Trigonal Na3AuI4 from first principles

This crystal was derived from Ag3CuCl4 (R-3m; itself made from AgCl by substitution) by replacing Cl by I, then replacing Ag by Na, then replacing Cu by Au.

How was it computed?
We optimised the atoms and lattice with plane-wave PBE, keeping the symmetry. We then ran the hybrid PBE0+D3(BJ)-ATM on the result. For comparison we relaxed it with the machine-learned potential PET-MAD-S 1.6.

Computing times, on virtual CPUs of a shared Intel Xeon (Granite Rapids) server
Method | k-points | One run
PBE | 7×7×7 | 2.2 min on 1 CPU
r2SCAN+D3(BJ)-ATM | 7×7×7 | 1.7 min on 1 CPU
PBE0+D3(BJ)-ATM | 4×4×4 | 4.5 min on 2 CPUs
PET-MAD-S 1.6 | n/a | under 1 s on 1 CPU
One run is the wall time to compute the 8-atom cell from scratch, at fixed geometry with those k-points, plus any analysis of its bands, orbitals and charges, which differs between methods.

A machine-learned potential finds that this structure, once disturbed, distorts and gains at least 77 meV per atom. Spin-orbit coupling is left out of the properties listed below, though the crystal holds I. The formation energy's elemental references include the I2 molecule.

Where are the atoms?
data_Na3AuI4
_symmetry_space_group_name_H-M 'R-3m'
_symmetry_Int_Tables_number 166
_cell_length_a 4.553
_cell_length_b 4.553
_cell_length_c 44.14
_cell_angle_alpha 90
_cell_angle_beta 90
_cell_angle_gamma 120
loop_
_atom_site_label
_atom_site_fract_x
_atom_site_fract_y
_atom_site_fract_z
I1 0 0 0.3699
I2 0 0 0.1235
Au1 0 0 0
Na1 0 0 0.2529
Na2 0 0 0.5

What is known of its stability?
At 0 K, PBE finds it unstable, with imaginary vibration at the zone centre (down to 33i cm⁻¹).

What does the calculation predict?
Band gap (eV): PBE gives 1.43, PBE0+D3(BJ)-ATM gives 3.17
Formation energy (eV/atom): PBE gives −0.976, PET-MAD-S 1.6 gives −1.153
Volume per atom (Å³): PBE gives 33.01, PET-MAD-S 1.6 gives 31.76
Harmonic-mean electron mass (m_e): PBE gives 0.294

In PBE the gap is direct; the valence edge is mainly I p and Au d. r2SCAN+D3(BJ)-ATM in a DFT program disagrees on the harmonic-mean electron mass, giving 0.654 m_e.